Orthorhombic Sr3InAlSi2 from first principles

The starting structure is a calculated one from the Open Quantum Materials Database.

The geometry is from r2SCAN (our DFT code, 500 eV cutoff) under symmetry constraints. Values from PBEsol (our DFT code) and the machine-learned potential PET-MAD-S 1.6 follow a separate relaxation.

Computing times, on virtual CPUs of a shared AMD EPYC server
Method | k-points | One run
r2SCAN (our DFT code) | 9×9×9 | 2.6 min on 1 CPU
r2SCAN (VASP) | 9×9×9 | not given
PBEsol (our DFT code) | 9×9×9 | 76 s on 1 CPU
r2SCAN (our DFT code, second run) | 9×9×9 | 94 s on 1 CPU
OFR2 (VASP) | 9×9×9 | not given
HSE06 (our DFT code) | 9×9×9 | 66 s on 16 CPUs
HSE12 (our DFT code) | 9×9×9 | 1.8 min on 16 CPUs
PET-MAD-S 1.6 | n/a | under 1 s on 1 CPU
One run is the wall time to compute the 7-atom cell from scratch, at fixed geometry with those k-points, plus any analysis of its bands, orbitals and charges, which differs between methods.

The density of states is a broadened average over interpolated bands, and can be 20% or more from the value at the Fermi level itself.

Property | r2SCAN | PBEsol | PET-MAD-S 1.6
Formation energy (eV/atom) | −0.501 | −0.426 | −0.509
Volume per atom (Å³) | 29.02 | 28.03 | 28.83
Bulk modulus (GPa) | n/a | 44 | 45
Density of states at E_F (states/eV per atom) | 0.27 | 0.31 | n/a
Shear modulus (GPa) | n/a | 31 | 33
Debye temperature from elasticity (K) | n/a | 305 | 315
Highest phonon at Γ (cm⁻¹) | n/a | 363 | 362

It has no band gap in r2SCAN. It has none in HSE06 or HSE12 either.

At 0 K, PBEsol finds no imaginary vibration at the zone centre.

The crystal is orthorhombic (Imm2). Its primitive cell in extended XYZ format, in Å:
7
Lattice="-4.2696 0 0 0 4.8713 0 2.1348 -2.4357 -9.7663" pbc="T T T"
Al -2.135 0 -7.517
Si 0 0 -8.865
Si 0 0 -3.294
Sr -2.135 2.436 -9.761
Sr -2.135 2.436 -2.506
Sr 0 2.436 -6.19
In -2.135 0 -4.86